Relaxed structures: Cs2MoBr6

One point defect at a time was put into Cs2MoBr6: Br vacancy; Cs vacancy; He interstitial. The perfect cell has 36 atoms. Its lattice was held, and the atoms relaxed.

A neutral Br vacancy in Cs2MoBr6 (Fm-3m), 36-atom cell, spin-polarized, relaxed in r2SCAN:
{"group": "P4mm", "cell": {"a": 10.819, "c": 10.819}, "sites": [["Br", "1a", 0, 0, 0.2395], ["Br", "1a", 0, 0, 0.7609], ["Br", "1b", 0.5, 0.5, 0.251], ["Br", "2c", 0, 0.5, 0.2652], ["Br", "2c", 0, 0.5, 0.7367], ["Br", "4e", 0, 0.2362, 0.0003], ["Br", "4e", 0, 0.2644, 0.4991], ["Br", "4f", 0.2392, 0.5, 0.5032], ["Br", "4f", 0.2679, 0.5, 0.9887], ["Cs", "4d", 0.2441, 0.2441, 0.7454], ["Cs", "4d", 0.2484, 0.2484, 0.2519], ["Mo", "1a", 0, 0, 0.0007], ["Mo", "1b", 0.5, 0.5, 0.0258], ["Mo", "2c", 0, 0.5, 0.5013]]}

A neutral Br vacancy in Cs2MoBr6 (Fm-3m), 36-atom cell, spin-polarized, relaxed in PBEsol:
{"group": "P4mm", "cell": {"a": 10.603, "c": 10.603}, "sites": [["Br", "1a", 0, 0, 0.2388], ["Br", "1a", 0, 0, 0.7594], ["Br", "1b", 0.5, 0.5, 0.2615], ["Br", "2c", 0, 0.5, 0.2593], ["Br", "2c", 0, 0.5, 0.7385], ["Br", "4e", 0, 0.2394, 0.999], ["Br", "4e", 0, 0.2606, 0.4978], ["Br", "4f", 0.2399, 0.5, 0.5018], ["Br", "4f", 0.2678, 0.5, 0.993], ["Cs", "4d", 0.2423, 0.2423, 0.7458], ["Cs", "4d", 0.2451, 0.2451, 0.2505], ["Mo", "1a", 0, 0, 0.9996], ["Mo", "1b", 0.5, 0.5, 0.0354], ["Mo", "2c", 0, 0.5, 0.4985]]}

A neutral Cs vacancy in Cs2MoBr6 (Fm-3m), 36-atom cell, spin-polarized, relaxed in r2SCAN:
{"group": "P-43m", "cell": {"a": 10.819}, "sites": [["Br", "12i", 0.0144, 0.2501, 0.7499], ["Br", "12i", 0.2502, 0.2502, 0.5156], ["Cs", "1b", 0.5, 0.5, 0.5], ["Cs", "3c", 0, 0.5, 0.5], ["Cs", "3d", 0, 0, 0.5], ["Mo", "4e", 0.2469, 0.2469, 0.7531]]}

A neutral Cs vacancy in Cs2MoBr6 (Fm-3m), 36-atom cell, spin-polarized, relaxed in PBEsol:
{"group": "P-43m", "cell": {"a": 10.603}, "sites": [["Br", "12i", 0.0101, 0.2487, 0.7513], ["Br", "12i", 0.2488, 0.2488, 0.5146], ["Cs", "1b", 0.5, 0.5, 0.5], ["Cs", "3c", 0, 0.5, 0.5], ["Cs", "3d", 0, 0, 0.5], ["Mo", "4e", 0.2452, 0.2452, 0.7548]]}

A neutral He interstitial in Cs2MoBr6 (Fm-3m), 36-atom cell, spin-polarized, relaxed in r2SCAN:
{"group": "Pm-3m", "cell": {"a": 10.819}, "sites": [["Br", "6e", 0, 0, 0.2362], ["Br", "6f", 0.2347, 0.5, 0.5], ["Br", "12h", 0, 0.2635, 0.5], ["Cs", "8g", 0.2491, 0.2491, 0.2491], ["He", "1b", 0.5, 0.5, 0.5], ["Mo", "1a", 0, 0, 0], ["Mo", "3c", 0, 0.5, 0.5]]}

A neutral He interstitial in Cs2MoBr6 (Fm-3m), 36-atom cell, spin-polarized, relaxed in PBEsol:
{"group": "Pm-3m", "cell": {"a": 10.603}, "sites": [["Br", "6e", 0, 0, 0.2386], ["Br", "6f", 0.2371, 0.5, 0.5], ["Br", "12h", 0, 0.2613, 0.5], ["Cs", "8g", 0.2496, 0.2496, 0.2496], ["He", "1b", 0.5, 0.5, 0.5], ["Mo", "1a", 0, 0, 0], ["Mo", "3c", 0, 0.5, 0.5]]}
